Relaxed structures: RuPt2

In RuPt2, every Ru atom was replaced by Os or Ir. Each began in the structure of RuPt2, and the atoms and the lattice relaxed within its symmetry.

RuPt2 (P-3m1), relaxed in PBEsol (our DFT code):
{"group": "P-3m1", "cell": {"a": 2.735, "c": 6.697}, "sites": [["Pt", "2d", "1/3", "2/3", 0.3245], ["Ru", "1a", 0, 0, 0]]}

RuPt2 (P-3m1), relaxed in optB88-vdW (VASP):
{"group": "P-3m1", "cell": {"a": 2.776, "c": 6.79}, "sites": [["Pt", "2d", "1/3", "2/3", 0.3237], ["Ru", "1a", 0, 0, 0]]}

RuPt2 (P-3m1), relaxed in BEEF-vdW (VASP):
{"group": "P-3m1", "cell": {"a": 2.784, "c": 6.809}, "sites": [["Pt", "2d", "1/3", "2/3", 0.3237], ["Ru", "1a", 0, 0, 0]]}

RuPt2 (P-3m1), relaxed in HSE06 (our DFT code):
{"group": "P-3m1", "cell": {"a": 2.739, "c": 6.688}, "sites": [["Pt", "2d", "1/3", "2/3", 0.3233], ["Ru", "1a", 0, 0, 0]]}

OsPt2 (P-3m1), relaxed in PBEsol (our DFT code):
{"group": "P-3m1", "cell": {"a": 2.749, "c": 6.706}, "sites": [["Os", "1a", 0, 0, 0], ["Pt", "2d", "1/3", "2/3", 0.325]]}

OsPt2 (P-3m1), relaxed in BEEF-vdW (VASP):
{"group": "P-3m1", "cell": {"a": 2.791, "c": 6.811}, "sites": [["Os", "1a", 0, 0, 0], ["Pt", "2d", "1/3", "2/3", 0.324]]}

OsPt2 (P-3m1), relaxed in r2SCAN (our DFT code):
{"group": "P-3m1", "cell": {"a": 2.762, "c": 6.735}, "sites": [["Os", "1a", 0, 0, 0], ["Pt", "2d", "1/3", "2/3", 0.3244]]}

OsPt2 (P-3m1), relaxed in HSE06 (our DFT code):
{"group": "P-3m1", "cell": {"a": 2.75, "c": 6.704}, "sites": [["Os", "1a", 0, 0, 0], ["Pt", "2d", "1/3", "2/3", 0.3239]]}

IrPt2 (P-3m1), relaxed in PBEsol (our DFT code):
{"group": "P-3m1", "cell": {"a": 2.758, "c": 6.694}, "sites": [["Ir", "1a", 0, 0, 0], ["Pt", "2d", "1/3", "2/3", 0.3291]]}

IrPt2 (P-3m1), relaxed in optB88-vdW (VASP):
{"group": "P-3m1", "cell": {"a": 2.801, "c": 6.795}, "sites": [["Ir", "1a", 0, 0, 0], ["Pt", "2d", "1/3", "2/3", 0.3291]]}

IrPt2 (P-3m1), relaxed in BEEF-vdW (VASP):
{"group": "P-3m1", "cell": {"a": 2.806, "c": 6.811}, "sites": [["Ir", "1a", 0, 0, 0], ["Pt", "2d", "1/3", "2/3", 0.3287]]}

IrPt2 (P-3m1), relaxed in HSE06 (our DFT code):
{"group": "P-3m1", "cell": {"a": 2.764, "c": 6.685}, "sites": [["Ir", "1a", 0, 0, 0], ["Pt", "2d", "1/3", "2/3", 0.3278]]}
